Relaxed structures: TiCo8

In TiCo8, a fraction x of the Ti atoms was replaced by Nb. Every composition used one cell of 18 atoms with 2 of these sites, and the atoms and the lattice relaxed.

TiCo8 (C2/m), spin-polarized, relaxed in r2SCAN (VASP) (doubtful):
{"group": "C2/m", "cell": {"a": 8.347, "b": 7.559, "c": 3.548, "beta": 115.12}, "sites": [["Co", "4g", 0, 0.3403, 0], ["Co", "4i", 0.1598, 0.5, 0.6596], ["Co", "8j", 0.1727, 0.1727, 0.6726], ["Ti", "2a", 0, 0, 0]]}

TiCo8 (C2/m), spin-polarized, relaxed in PBEsol (VASP):
{"group": "C2/m", "cell": {"a": 8.216, "b": 7.437, "c": 3.497, "beta": 115.17}, "sites": [["Co", "4g", 0, 0.3396, 0], ["Co", "4i", 0.1604, 0.5, 0.6603], ["Co", "8j", 0.1734, 0.1735, 0.6734], ["Ti", "2a", 0, 0, 0]]}

TiNbCo16 (C2/m), spin-polarized, relaxed in PBEsol (VASP):
{"group": "C2/m", "cell": {"a": 8.246, "b": 7.469, "c": 7.009, "beta": 115.12}, "sites": [["Co", "4g", 0, 0.3408, 0], ["Co", "4h", 0, 0.3398, 0.5], ["Co", "4i", 0.1585, 0.5, 0.8289], ["Co", "4i", 0.161, 0.5, 0.3307], ["Co", "8j", 0.1733, 0.1736, 0.3387], ["Co", "8j", 0.1748, 0.1748, 0.8354], ["Nb", "2a", 0, 0, 0], ["Ti", "2c", 0, 0, 0.5]]}

NbCo8 (Immm), spin-polarized, relaxed in r2SCAN (VASP):
{"group": "Immm", "cell": {"a": 3.579, "b": 7.593, "c": 7.595}, "sites": [["Co", "4g", 0, 0.3418, 0], ["Co", "4i", 0, 0, 0.3418], ["Co", "8l", 0, 0.3255, 0.3255], ["Nb", "2a", 0, 0, 0]]}

NbCo8 (started in Immm), spin-polarized, relaxed in PBEsol (VASP):
{"group": "C2/m", "cell": {"a": 8.275, "b": 7.494, "c": 3.516, "beta": 115.13}, "sites": [["Co", "4g", 0, 0.3409, 0], ["Co", "4i", 0.1592, 0.5, 0.6591], ["Co", "8j", 0.1748, 0.1748, 0.6748], ["Nb", "2a", 0, 0, 0]]}
